Relaxed structures: RhIn3

The crystal structure of RhIn3 at 4 GPa was changed from P42/mnm to Cmcm or Pnma. The composition was held, and the atoms and the lattice relaxed at 4 GPa within each structure's symmetry.

RhIn3 (Cmcm), at 4 GPa, relaxed in r2SCAN (VASP):
{"group": "Cmcm", "cell": {"a": 3.808, "b": 9.647, "c": 8.689}, "sites": [["In", "4c", 0, 0.0551, 0.25], ["In", "8f", 0, 0.358, 0.0491], ["Rh", "4c", 0, 0.2329, 0.75]]}

RhIn3 (Cmcm), at 4 GPa, relaxed in PBEsol (VASP):
{"group": "Cmcm", "cell": {"a": 3.743, "b": 9.645, "c": 8.634}, "sites": [["In", "4c", 0, 0.054, 0.25], ["In", "8f", 0, 0.3589, 0.0482], ["Rh", "4c", 0, 0.2343, 0.75]]}

RhIn3 (Pnma), at 4 GPa, relaxed in r2SCAN (VASP):
{"group": "Pnma", "cell": {"a": 7.264, "b": 8.335, "c": 5.285}, "sites": [["In", "4c", 0.0028, 0.75, 0.4137], ["In", "8d", 0.171, 0.55, 0.8657], ["Rh", "4c", 0.1305, 0.25, 0.0708]]}

RhIn3 (Pnma), at 4 GPa, relaxed in PBEsol (VASP):
{"group": "Pnma", "cell": {"a": 7.222, "b": 8.265, "c": 5.245}, "sites": [["In", "4c", 0.0073, 0.75, 0.4109], ["In", "8d", 0.1729, 0.5506, 0.8696], ["Rh", "4c", 0.1284, 0.25, 0.0729]]}
